Relaxed structures: TlBiTe2

In TlBiTe2, every Bi atom was replaced by Sc, Y or Sb. Each began in the structure of TlBiTe2, and the atoms and the lattice relaxed within its symmetry.

TlBiTe2 (R3m), relaxed in BLYP (VASP):
{"group": "R3m", "cell": {"a": 4.68, "c": 26.001}, "sites": [["Bi", "3a", 0, 0, 0.9993], ["Te", "3a", 0, 0, 0.3989], ["Te", "3a", 0, 0, 0.5919], ["Tl", "3a", 0, 0, 0.1769]]}

TlBiTe2 (R3m), relaxed in vdW-DF3-opt1 (Quantum ESPRESSO):
{"group": "R3m", "cell": {"a": 4.439, "c": 24.419}, "sites": [["Bi", "3a", 0, 0, 0.9997], ["Te", "3a", 0, 0, 0.4073], ["Te", "3a", 0, 0, 0.591], ["Tl", "3a", 0, 0, 0.169]]}

TlBiTe2 (R3m), relaxed in r2SCAN+rVV10 (VASP):
{"group": "R3m", "cell": {"a": 4.457, "c": 24.654}, "sites": [["Bi", "3a", 0, 0, 0.9997], ["Te", "3a", 0, 0, 0.4058], ["Te", "3a", 0, 0, 0.5918], ["Tl", "3a", 0, 0, 0.1696]]}

TlScTe2 (R3m), relaxed in PBEsol (our DFT code):
{"group": "R3m", "cell": {"a": 4.15, "c": 24.303}, "sites": [["Sc", "3a", 0, 0, 0.9995], ["Te", "3a", 0, 0, 0.4018], ["Te", "3a", 0, 0, 0.5985], ["Tl", "3a", 0, 0, 0.1671]]}

TlScTe2 (R3m), relaxed in r2SCAN (our DFT code):
{"group": "R3m", "cell": {"a": 4.236, "c": 24.754}, "sites": [["Sc", "3a", 0, 0, 0.0005], ["Te", "3a", 0, 0, 0.4001], ["Te", "3a", 0, 0, 0.5998], ["Tl", "3a", 0, 0, 0.8328]]}

TlScTe2 (R3m), relaxed in BLYP (VASP):
{"group": "R3m", "cell": {"a": 4.376, "c": 25.383}, "sites": [["Sc", "3a", 0, 0, 0.9995], ["Te", "3a", 0, 0, 0.3985], ["Te", "3a", 0, 0, 0.6019], ["Tl", "3a", 0, 0, 0.1669]]}

TlScTe2 (R3m), relaxed in r2SCAN+rVV10 (VASP):
{"group": "R3m", "cell": {"a": 4.209, "c": 24.627}, "sites": [["Sc", "3a", 0, 0, 0.9995], ["Te", "3a", 0, 0, 0.4009], ["Te", "3a", 0, 0, 0.5992], ["Tl", "3a", 0, 0, 0.1672]]}

TlScTe2 (R3m), relaxed in HISS (our DFT code):
{"group": "R3m", "cell": {"a": 4.233, "c": 24.658}, "sites": [["Sc", "3a", 0, 0, 0.9996], ["Te", "3a", 0, 0, 0.3999], ["Te", "3a", 0, 0, 0.6002], ["Tl", "3a", 0, 0, 0.1672]]}

TlScTe2 (R3m), relaxed in LDA (CP2K):
{"group": "R3m", "cell": {"a": 4.116, "c": 24.135}, "sites": [["Sc", "3a", 0, 0, 0.9995], ["Te", "3a", 0, 0, 0.4017], ["Te", "3a", 0, 0, 0.5985], ["Tl", "3a", 0, 0, 0.1671]]}

TlYTe2 (R3m), relaxed in PBEsol (our DFT code):
{"group": "R3m", "cell": {"a": 4.336, "c": 24.523}, "sites": [["Te", "3a", 0, 0, 0.4054], ["Te", "3a", 0, 0, 0.595], ["Tl", "3a", 0, 0, 0.8322], ["Y", "3a", 0, 0, 0.0005]]}

TlYTe2 (R3m), relaxed in r2SCAN (our DFT code):
{"group": "R3m", "cell": {"a": 4.426, "c": 24.972}, "sites": [["Te", "3a", 0, 0, 0.4033], ["Te", "3a", 0, 0, 0.5961], ["Tl", "3a", 0, 0, 0.1681], ["Y", "3a", 0, 0, 0.9995]]}

TlYTe2 (R3m), relaxed in BLYP (VASP):
{"group": "R3m", "cell": {"a": 4.563, "c": 25.619}, "sites": [["Te", "3a", 0, 0, 0.4012], ["Te", "3a", 0, 0, 0.5981], ["Tl", "3a", 0, 0, 0.1682], ["Y", "3a", 0, 0, 0.9995]]}

TlYTe2 (R3m), relaxed in vdW-DF3-opt1 (Quantum ESPRESSO):
{"group": "R3m", "cell": {"a": 4.349, "c": 24.671}, "sites": [["Te", "3a", 0, 0, 0.405], ["Te", "3a", 0, 0, 0.5953], ["Tl", "3a", 0, 0, 0.8323], ["Y", "3a", 0, 0, 0.0005]]}

TlYTe2 (R3m), relaxed in r2SCAN+rVV10 (VASP):
{"group": "R3m", "cell": {"a": 4.392, "c": 24.84}, "sites": [["Te", "3a", 0, 0, 0.4041], ["Te", "3a", 0, 0, 0.5954], ["Tl", "3a", 0, 0, 0.1679], ["Y", "3a", 0, 0, 0.9995]]}

TlYTe2 (R3m), relaxed in HISS (our DFT code):
{"group": "R3m", "cell": {"a": 4.422, "c": 24.872}, "sites": [["Te", "3a", 0, 0, 0.4031], ["Te", "3a", 0, 0, 0.5962], ["Tl", "3a", 0, 0, 0.1681], ["Y", "3a", 0, 0, 0.9995]]}

TlYTe2 (R3m), relaxed in LDA (CP2K):
{"group": "R3m", "cell": {"a": 4.292, "c": 24.342}, "sites": [["Te", "3a", 0, 0, 0.405], ["Te", "3a", 0, 0, 0.5945], ["Tl", "3a", 0, 0, 0.1679], ["Y", "3a", 0, 0, 0.9994]]}

TlSbTe2 (R3m), relaxed in HSE06 (our DFT code):
{"group": "R3m", "cell": {"a": 4.395, "c": 24.724}, "sites": [["Sb", "3a", 0, 0, 0.9996], ["Te", "3a", 0, 0, 0.4011], ["Te", "3a", 0, 0, 0.594], ["Tl", "3a", 0, 0, 0.1722]]}

TlSbTe2 (R3m), relaxed in BLYP (VASP):
{"group": "R3m", "cell": {"a": 4.599, "c": 25.95}, "sites": [["Sb", "3a", 0, 0, 0.9993], ["Te", "3a", 0, 0, 0.397], ["Te", "3a", 0, 0, 0.5932], ["Tl", "3a", 0, 0, 0.1775]]}

TlSbTe2 (R3m), relaxed in r2SCAN+rVV10 (VASP):
{"group": "R3m", "cell": {"a": 4.375, "c": 24.544}, "sites": [["Sb", "3a", 0, 0, 0.9997], ["Te", "3a", 0, 0, 0.4037], ["Te", "3a", 0, 0, 0.5931], ["Tl", "3a", 0, 0, 0.1703]]}

TlSbTe2 (R3m), relaxed in HISS (our DFT code):
{"group": "R3m", "cell": {"a": 4.376, "c": 24.691}, "sites": [["Sb", "3a", 0, 0, 0.9996], ["Te", "3a", 0, 0, 0.4007], ["Te", "3a", 0, 0, 0.5937], ["Tl", "3a", 0, 0, 0.1728]]}

TlSbTe2 (R3m), relaxed in LDA (CP2K):
{"group": "R3m", "cell": {"a": 4.332, "c": 23.913}, "sites": [["Sb", "3a", 0, 0, 0.0003], ["Te", "3a", 0, 0, 0.4085], ["Te", "3a", 0, 0, 0.5942], ["Tl", "3a", 0, 0, 0.8301]]}

TlYTe2 (R3m), held on the lattice of TlBiTe2, relaxed in HSE06 (our DFT code):
{"group": "R3m", "cell": {"a": 4.484, "c": 24.804}, "sites": [["Te", "3a", 0, 0, 0.4023], ["Te", "3a", 0, 0, 0.5968], ["Tl", "3a", 0, 0, 0.1683], ["Y", "3a", 0, 0, 0.9995]]}

TlYTe2 (R3m), held on the lattice of TlBiTe2, relaxed in PBEsol (our DFT code):
{"group": "R3m", "cell": {"a": 4.427, "c": 24.22}, "sites": [["Te", "3a", 0, 0, 0.4041], ["Te", "3a", 0, 0, 0.5952], ["Tl", "3a", 0, 0, 0.1681], ["Y", "3a", 0, 0, 0.9995]]}

TlYTe2 (R3m), held on the lattice of TlBiTe2, relaxed in r2SCAN (our DFT code):
{"group": "R3m", "cell": {"a": 4.494, "c": 24.839}, "sites": [["Te", "3a", 0, 0, 0.4025], ["Te", "3a", 0, 0, 0.5965], ["Tl", "3a", 0, 0, 0.1684], ["Y", "3a", 0, 0, 0.9995]]}

TlYTe2 (R3m), held on the lattice of TlBiTe2, relaxed in BLYP (VASP):
{"group": "R3m", "cell": {"a": 4.68, "c": 25.994}, "sites": [["Te", "3a", 0, 0, 0.3987], ["Te", "3a", 0, 0, 0.5996], ["Tl", "3a", 0, 0, 0.1692], ["Y", "3a", 0, 0, 0.9994]]}

TlYTe2 (R3m), held on the lattice of TlBiTe2, relaxed in r2SCAN+rVV10 (VASP):
{"group": "R3m", "cell": {"a": 4.457, "c": 24.654}, "sites": [["Te", "3a", 0, 0, 0.4035], ["Te", "3a", 0, 0, 0.5958], ["Tl", "3a", 0, 0, 0.1682], ["Y", "3a", 0, 0, 0.9995]]}

TlYTe2 (R3m), held on the lattice of TlBiTe2, relaxed in HISS (our DFT code):
{"group": "R3m", "cell": {"a": 4.468, "c": 24.733}, "sites": [["Te", "3a", 0, 0, 0.4026], ["Te", "3a", 0, 0, 0.5965], ["Tl", "3a", 0, 0, 0.1683], ["Y", "3a", 0, 0, 0.9995]]}

TlYTe2 (R3m), held on the lattice of TlBiTe2, relaxed in LDA (CP2K):
{"group": "R3m", "cell": {"a": 4.402, "c": 24.032}, "sites": [["Te", "3a", 0, 0, 0.4048], ["Te", "3a", 0, 0, 0.596], ["Tl", "3a", 0, 0, 0.8317], ["Y", "3a", 0, 0, 0.0006]]}
